Crystal record: Ir2RhAl3 (P-3m1)

Ir2RhAl3 was built from IrAl (Pm-3m) by replacing 33.3% of the Ir by Rh in an ordered pattern.

How was it computed?
PBE: plane-wave DFT (VASP), gave the structure
MACE-MPA-0: machine-learned potential, relaxed for itself

Computing times, on virtual CPUs of a shared server
Method | k-points | One run
PBE (VASP) | 9×9×7 | 51 s on 1 CPU
LAK (VASP) | 9×9×7 | 4 min on 1 CPU
MACE-MPA-0 | n/a | under 1 s on 1 CPU
One run is the wall time to compute the 6-atom cell from scratch, at fixed geometry with those k-points, plus any analysis of its bands, orbitals and charges, which differs between methods.

PBE: This metal's shear constants change too much with the k-mesh or smearing to give. The plasma energy is the unscreened one, from the bands' slopes on the Fermi surface, which was sampled on a fine grid of its own, and not on the k-mesh. It is not the plasmon's energy, which is shifted by transitions between bands. Among metals that have been measured, Drude fits to optical data mostly come within 10% of such values for simple and noble metals. They are up to about 40% lower for transition metals and their compounds, and lower still for strongly correlated ones. The mean over directions is a root mean square. Spin-orbit coupling can matter with Ir: in tests on metals with 5d elements, it lowered the plasma energy by 5% typically and 17% at most. The product ρλ of resistivity and mean free path follows from the Fermi surface alone, which was sampled on a fine grid of its own, and not on the k-mesh. It assumes one mean free path λ for all electrons, and gives neither ρ nor λ by itself. The smaller it is, the less resistivity a thin film's or wire's surfaces add. As a guide to real films it is rough: among metals that have been measured, fits to resistivity against thickness match it for some, and are larger for most, at times tenfold. The mean over directions is a harmonic one. Spin-orbit coupling can matter with Ir: in tests on W and Pt, it raised ρλ by 10 to 25%.

Where are the atoms?
data_Ir2RhAl3
_symmetry_space_group_name_H-M 'P-3m1'
_symmetry_Int_Tables_number 164
_cell_length_a 4.259
_cell_length_b 4.259
_cell_length_c 5.22
_cell_angle_alpha 90
_cell_angle_beta 90
_cell_angle_gamma 120
loop_
_atom_site_label
_atom_site_fract_x
_atom_site_fract_y
_atom_site_fract_z
Al1 0.6667 0.3333 0.3346
Al2 0 0 0
Rh1 0 0 0.5
Ir1 0.3333 0.6667 0.1672

What is known of its stability?
At 0 K, PBE finds no imaginary vibration at the zone centre.

What does the calculation predict?
Property | PBE | MACE-MPA-0
Formation energy (eV/atom) | −0.991 | −1.008
Volume per atom (Å³) | 13.66 | 13.61
Drude plasma energy (mean over directions), in eV | 4.55 | n/a
Resistivity times mean free path, ρλ (mean over directions), in 10⁻¹⁶ Ω m² | 19.7 | n/a

It has no band gap in PBE, and the states at the Fermi level are mainly Ir d and Rh d.